Relaxed structures: PbCd3Se4

The amount of As in PbCd3Se4 was varied, by putting it in place of one Se atom (site 1 of 4) in cells of 32, 16 and 8 atoms. In each cell the atoms and the lattice relaxed.

PbCd3Se4 (Pm), relaxed in PBEsol:
{"group": "Pm", "cell": {"a": 7.427, "b": 4.316, "c": 7.455, "beta": 97.81}, "sites": [["Cd", "1a", 0.0033, 0, 0.1482], ["Cd", "1a", 0.4821, 0, 0.8612], ["Cd", "1b", 0.518, 0.5, 0.3472], ["Pb", "1b", 0.967, 0.5, 0.6137], ["Se", "1a", 0.1215, 0, 0.8289], ["Se", "1a", 0.6533, 0, 0.201], ["Se", "1b", 0.1627, 0.5, 0.293], ["Se", "1b", 0.5887, 0.5, 0.7069]]}

PbCd3Se4 (Pm), relaxed in HISS:
{"group": "Pm", "cell": {"a": 7.396, "b": 4.339, "c": 7.659, "beta": 94.95}, "sites": [["Cd", "1a", 0.0039, 0, 0.1585], ["Cd", "1a", 0.4906, 0, 0.8532], ["Cd", "1b", 0.5111, 0.5, 0.3355], ["Pb", "1b", 0.9815, 0.5, 0.6389], ["Se", "1a", 0.1281, 0, 0.8441], ["Se", "1a", 0.6441, 0, 0.184], ["Se", "1b", 0.1543, 0.5, 0.2999], ["Se", "1b", 0.5828, 0.5, 0.6858]]}

PbCd3Se4 (Pm), relaxed in HSE06:
{"group": "Pm", "cell": {"a": 7.397, "b": 4.378, "c": 7.753, "beta": 93.48}, "sites": [["Cd", "1a", 0.0028, 0, 0.163], ["Cd", "1a", 0.4945, 0, 0.8484], ["Cd", "1b", 0.5078, 0.5, 0.3306], ["Pb", "1b", 0.9878, 0.5, 0.6491], ["Se", "1a", 0.1323, 0, 0.8509], ["Se", "1a", 0.6395, 0, 0.1767], ["Se", "1b", 0.1484, 0.5, 0.3045], ["Se", "1b", 0.5834, 0.5, 0.6768]]}

As substituting for Se (site 1 of 4) in PbCd3Se4 (Pm), 6.25% As, spin-polarized, relaxed in r2SCAN:
32
Lattice="-7.1336 0 -7.4741 7.6131 0 -7.9269 7.3734 -8.7188 -0.2264" pbc="T T T"
Se 5.167 -4.332 -14.156
Cd 0.417 0 -14.173
Se 1.469 -2.167 -13.058
Cd 4.161 -6.547 -13.009
Cd 4.136 -2.18 -12.898
Pb 7.595 -6.473 -10.631
Pb 0.222 -2.246 -10.405
Se 4.663 -6.563 -10.342
Se 4.644 -2.174 -10.271
Se -2.71 -2.156 -10.115
Se 8.673 -4.299 -9.066
As 1.099 0 -9.057
Cd 3.967 -4.378 -8.969
Cd 3.71 0 -8.995
Se 1.299 -4.42 -8.839
Cd -3.395 0 -8.696
Cd 7.604 -4.388 -6.639
Cd 0.209 0 -6.619
Se 4.927 -4.387 -6.455
Se 4.897 0 -6.535
Cd 0.231 -4.33 -6.412
Se -2.473 0 -6.19
Se 8.657 -6.584 -5.637
Se 1.23 -6.551 -5.357
Se 1.283 -2.135 -5.411
Cd 3.921 -2.171 -5.308
Cd 3.896 -6.539 -5.197
Pb 7.372 -6.552 -2.948
Pb -0.001 -2.167 -2.721
Se 4.404 -6.545 -2.571
Cd 3.728 -4.341 -1.268
Se 1.051 0 -1.18

As substituting for Se (site 1 of 4) in PbCd3Se4 (Pm), 6.25% As, spin-polarized, relaxed in PBEsol:
32
Lattice="-7.0789 0 -7.4394 7.5278 0 -7.8644 7.3033 -8.6372 -0.2125" pbc="T T T"
Se 5.086 -4.319 -14.077
Cd 0.372 0 -14.032
Se 1.458 -2.155 -12.977
Cd 4.067 -6.492 -12.913
Cd 4.101 -2.166 -12.848
Pb 7.479 -6.426 -10.568
Pb 0.176 -2.211 -10.355
Se 4.55 -6.498 -10.269
Se 4.646 -2.143 -10.247
Se -2.753 -2.139 -10.057
As 1.114 0 -9.005
Cd 3.706 0 -8.966
Se 8.601 -4.371 -8.947
Cd 3.935 -4.305 -8.925
Se 1.297 -4.266 -8.734
Cd -3.436 0 -8.66
Cd 7.512 -4.351 -6.55
Cd 0.173 0 -6.613
Se 4.815 0 -6.494
Se 4.861 -4.318 -6.425
Cd 0.209 -4.286 -6.338
Se -2.47 0 -6.2
Se 8.522 -6.549 -5.56
Se 1.233 -6.483 -5.325
Se 1.219 -2.088 -5.347
Cd 3.843 -2.145 -5.261
Cd 3.876 -6.472 -5.197
Pb 7.356 -6.431 -2.864
Pb 0.052 -2.206 -2.651
Se 4.421 -6.494 -2.595
Cd 3.71 -4.333 -1.273
Se 0.992 0 -1.135

As substituting for Se (site 1 of 4) in PbCd3Se4 (Pm), 6.25% As, spin-polarized, relaxed in HISS:
32
Lattice="-7.164 0 -7.5419 7.456 0 -7.8178 7.31 -8.7356 -0.138" pbc="T T T"
Se 4.92 -4.321 -14.114
Cd 0.246 0 -14.084
Cd 3.972 -6.554 -12.973
Se 1.235 -2.168 -12.938
Cd 3.908 -2.183 -12.831
Pb 7.48 -6.464 -10.409
Se 4.575 -6.587 -10.335
Pb 0.17 -2.272 -10.271
Se 4.43 -2.214 -10.221
Se -2.735 -2.148 -10.197
Se 8.48 -4.143 -8.955
As 0.986 0 -8.974
Cd 3.598 0 -8.961
Cd 3.82 -4.441 -8.939
Se 1.17 -4.593 -8.817
Cd -3.379 0 -8.75
Se -6.043 0 -8.628
Cd 7.444 -4.362 -6.537
Cd 0.15 0 -6.513
Se 4.763 0 -6.508
Cd 0.134 -4.373 -6.399
Se 4.774 -4.415 -6.434
Se -2.542 0 -6.215
Se 8.506 -6.548 -5.535
Se 1.196 -2.188 -5.397
Se 1.089 -6.568 -5.258
Cd 3.826 -2.182 -5.293
Cd 3.762 -6.553 -5.152
Pb 7.273 -6.677 -2.827
Pb -0.037 -2.059 -2.689
Se 4.284 -6.521 -2.541
Cd 3.674 -4.295 -1.259

As substituting for Se (site 1 of 4) in PbCd3Se4 (Pm), 6.25% As, spin-polarized, relaxed in HSE06:
32
Lattice="-7.2136 0 -7.6119 7.4856 0 -7.8698 7.3496 -8.7848 -0.1289" pbc="T T T"
Se 4.925 -4.358 -14.225
Cd 0.223 0 -14.19
Cd 3.958 -6.593 -13.066
Se 1.23 -2.185 -13.048
Cd 3.919 -2.196 -12.942
Pb 7.488 -6.518 -10.496
Se 4.56 -6.617 -10.406
Pb 0.139 -2.266 -10.367
Se -2.79 -2.168 -10.277
Se 4.475 -2.214 -10.321
Cd 3.84 -4.438 -9.01
Se 8.524 -4.251 -8.999
As 0.997 0 -9.042
Cd 3.622 0 -9.037
Se 1.175 -4.534 -8.87
Cd -3.435 0 -8.828
Se -6.112 0 -8.707
Cd 7.476 -4.399 -6.566
Cd 0.137 0 -6.577
Se 4.772 0 -6.552
Se 4.789 -4.427 -6.484
Cd 0.127 -4.386 -6.438
Se -2.571 0 -6.29
Se 8.523 -6.599 -5.541
Se 1.173 -2.185 -5.412
Se 1.094 -6.6 -5.308
Cd 3.822 -2.191 -5.325
Cd 3.783 -6.589 -5.202
Pb 7.336 -6.669 -2.809
Pb -0.014 -2.116 -2.68
Se 4.339 -6.571 -2.58
Cd 3.704 -4.347 -1.269

As substituting for Se (site 1 of 4) in PbCd3Se4 (Pm), 12.5% As, relaxed in r2SCAN:
16
Lattice="-7.3193 4.3635 0.1756 7.3193 4.3635 -0.1756 0.1869 -4.3635 -7.7143" pbc="T T T"
Cd 0.174 0 -6.612
Se 4.783 0 -6.509
Cd 0.122 4.363 -6.361
Se -2.496 0 -6.253
Se 1.168 -2.15 -5.359
Se 1.168 2.15 -5.359
Cd 3.83 2.169 -5.248
Cd -3.489 2.194 -5.072
Pb 0.021 2.11 -2.666
Pb 0.021 6.617 -2.666
Se 4.417 2.181 -2.617
Se -2.902 2.182 -2.442
As 0.911 4.363 -1.322
Cd 3.519 4.363 -1.303
Cd -3.565 4.363 -1.058
Se -6.237 4.363 -0.866

As substituting for Se (site 1 of 4) in PbCd3Se4 (Pm), 12.5% As, relaxed in PBEsol:
16
Lattice="-7.2636 4.3261 0.1694 7.2636 4.3261 -0.1694 0.1806 -4.3261 -7.6436" pbc="T T T"
Cd 0.147 0 -6.537
Se 4.743 0 -6.452
Cd 0.115 4.326 -6.288
Se -2.495 0 -6.21
Se 1.155 -2.126 -5.309
Se 1.155 2.126 -5.309
Cd 3.797 2.149 -5.204
Cd -3.467 2.177 -5.035
Pb 0.024 2.098 -2.638
Se 4.385 2.162 -2.6
Pb 0.024 6.554 -2.638
Se -2.878 2.164 -2.43
As 0.924 4.326 -1.283
Cd 3.511 4.326 -1.294
Cd -3.549 4.326 -1.066
Se -6.195 4.326 -0.855

As substituting for Se (site 1 of 4) in PbCd3Se4 (Pm), 12.5% As, relaxed in HSE06:
16
Lattice="-7.3132 4.3865 0.1169 7.3132 4.3865 -0.1169 0.1245 -4.3865 -7.7316" pbc="T T T"
Cd 0.118 0 -6.593
Se 4.715 0 -6.501
Cd 0.068 4.387 -6.369
Se -2.568 0 -6.32
Se 1.095 -2.166 -5.34
Se 1.095 2.166 -5.34
Cd 3.769 2.183 -5.246
Cd -3.544 2.204 -5.129
Pb 0.021 2.135 -2.633
Se 4.407 2.191 -2.619
Pb 0.021 6.639 -2.633
Se -2.906 2.196 -2.503
As 0.918 4.387 -1.296
Cd 3.536 4.387 -1.292
Cd -3.565 4.387 -1.116
Se -6.236 4.387 -0.921

As substituting for Se (site 1 of 4) in PbCd3Se4 (Pm), 25% As, relaxed in r2SCAN:
8
Lattice="0 -4.3332 0 -7.3097 0 0.206 0.2208 0 -7.6782" pbc="T T T"
Cd 0.129 0 -6.473
Se -2.525 0 -6.272
Se -6.156 -2.167 -5.086
Cd -3.482 -2.167 -5.036
Pb -7.22 -2.167 -2.396
Se -2.798 -2.167 -2.435
Cd -3.682 0 -1.125
As -6.301 0 -0.962

As substituting for Se (site 1 of 4) in PbCd3Se4 (Pm), 25% As, relaxed in PBEsol:
8
Lattice="0 -4.3018 0 -7.2495 0 0.1934 0.2077 0 -7.6074" pbc="T T T"
Cd 0.106 0 -6.395
Se -2.525 0 -6.23
Se -6.117 -2.151 -5.047
Cd -3.464 -2.151 -5.004
Pb -7.156 -2.151 -2.376
Se -2.775 -2.151 -2.43
Cd -3.646 0 -1.136
As -6.24 0 -0.94

As substituting for Se (site 1 of 4) in PbCd3Se4 (Pm), 25% As, relaxed in HSE06:
8
Lattice="0 -4.3465 0 -7.3054 0 0.1698 0.1822 0 -7.69" pbc="T T T"
Cd 0.102 0 -6.466
Se -2.563 0 -6.31
Se -6.194 -2.173 -5.102
Cd -3.512 -2.173 -5.074
Se -2.802 -2.173 -2.473
Pb -7.222 -2.173 -2.415
Cd -3.676 0 -1.157
As -6.302 0 -0.999
